Crystal record: InCoAu2Sn2 (Immm)

This crystal was derived from InCuAu2Sn2 (Immm; itself made from CuAuSn by substitution) by replacing Cu by Co.

Method
The geometry is from PBEsol (our DFT code, 420 eV cutoff) under symmetry constraints. Single-point runs followed with LDA (VASP). Values from r2SCAN (our DFT code) follow a separate relaxation.

Computing times, on virtual CPUs of a shared Intel Xeon (Granite Rapids) server
Method | k-points | One run
PBEsol (our DFT code) | 10×10×10 | 2.3 min on 4 CPUs
LDA (VASP) | 10×10×10 | not given
r2SCAN (our DFT code) | 10×10×10 | 96 s on 8 CPUs
One run is the wall time to compute the 6-atom cell from scratch, at fixed geometry with those k-points, plus any analysis of its bands, orbitals and charges, which differs between methods.

A machine-learned potential finds that this structure, once disturbed, distorts and gains at least 25 meV per atom. The density of states is a broadened average over interpolated bands, and can be 20% or more from the value at the Fermi level itself. Bulk InCoAu2Sn2 was computed with parallel spins. At its relaxed geometry under PBEsol, the lower of two antiparallel starts ends within 15 meV per magnetic atom, so the true order is left open.

Structure
The crystal is orthorhombic (Immm). Its primitive cell in POSCAR format:
InCoAu2Sn2
1.0
0 0 -4.335
0 -3.1912 0
-8.344 1.5956 2.1675
Co In Sn Au
1 1 2 2
Direct
0 0.5 0
0.5 0 0
0.3105 0.3105 0.6211
0.6895 0.6895 0.3789
0.1269 0.1269 0.2539
0.8731 0.8731 0.7461

Properties
Property | PBEsol | r2SCAN | LDA
Formation energy (eV/atom) | −0.009 | 0.073 | n/a
Spin moment per atom (μB) | 0.16 | 0.23 | 0.10
Volume per atom (Å³) | 19.24 | 20.13 | n/a
Density of states at E_F (states/eV per atom) | 0.67 | 0.44 | 0.68
Highest phonon at Γ (cm⁻¹) | 200 | n/a | n/a

It has no band gap in PBEsol. The machine-learned potential SevenNet-l3i5 has no result, as it relaxes the parent to another structure.

Stability
At 0 K, PBEsol finds no imaginary vibration at the zone centre.